Orthorhombic ErNi2Ge from first principles

The starting structure is that of DyPt2Si (Pnma), with Dy replaced by Er, Pt replaced by Ni, and Si replaced by Ge.

VASP relaxed the atoms and the lattice in PBE, with PBE PAW potentials (Ni_pv, Ge_d, Er_3), a 520 eV cutoff, Gaussian smearing of 0.1 eV and 4×4×5 k-points along the computed cell's own vectors. The spins are collinear and spin–orbit coupling is left out, so no moment has an orbital part. An atom's moment is the part within a sphere round it, so the atoms' moments needn't add up to the cell's.

Computing times, on virtual CPUs of a shared Intel Xeon server
Method | k-points | Work | Runs | Total CPU time
PBE (VASP) | 4×4×5 | 1 cell of 16 atoms, relaxed | 5 | 3.9 h
A total includes any relaxation, mostly from another method's geometry, and further runs for band edges, spin states, other properties or references, whose cells and meshes can differ.

The 4f electrons of Er are frozen in the core, as in Er³⁺, so no computed moment includes theirs. By Hund's rules the free ion has 9 μB, from spin and orbit together, and a crystal's field can lower that. The PBE formation energy is against the pure elements, each relaxed by the same method, and has no fitted corrections. In a test on known compounds, such values lay typically 0.05 eV per atom from measured enthalpies, and over 0.18 in one case of ten. It doesn't show whether the crystal is stable against other compounds.

The crystal is orthorhombic, Pnma (No. 62), with a = 7.052 Å, b = 6.511 Å, c = 5.457 Å. These and the sites are of the conventional cell, and the computed one has 16 atoms.

Element | Site | Position | Spin moment in PBE, without the 4f electrons of Er (μB)
Ni | 8d | 0.1756, 0.0566, 0.9172 | 0.00
Ge | 4c | 0.1228, 3/4, 0.1524 | 0.00
Er | 4c | 0.0294, 1/4, 0.3466 | 0.00

Net spin moment of the 16-atom cell, without the 4f electrons of Er: PBE gives 0.00 μB
Formation energy: PBE gives −0.640 eV/atom
Volume: PBE gives 15.66 Å³ per atom

In PBE the state given has no atom with a moment of 0.1 μB or more, and no gap or one of under 0.1 eV. Its spins started with sizes of 1.5 μB on Ni. The crystal was first relaxed from a start with parallel spins, and two other patterns of signs were then tried at that geometry. Both ended with much the same moments as the first. An order that wasn't tried may lie lower. The relaxation kept the symmetry of the atoms and their starting spins. Any distortions of under 0.02 Å were then averaged out.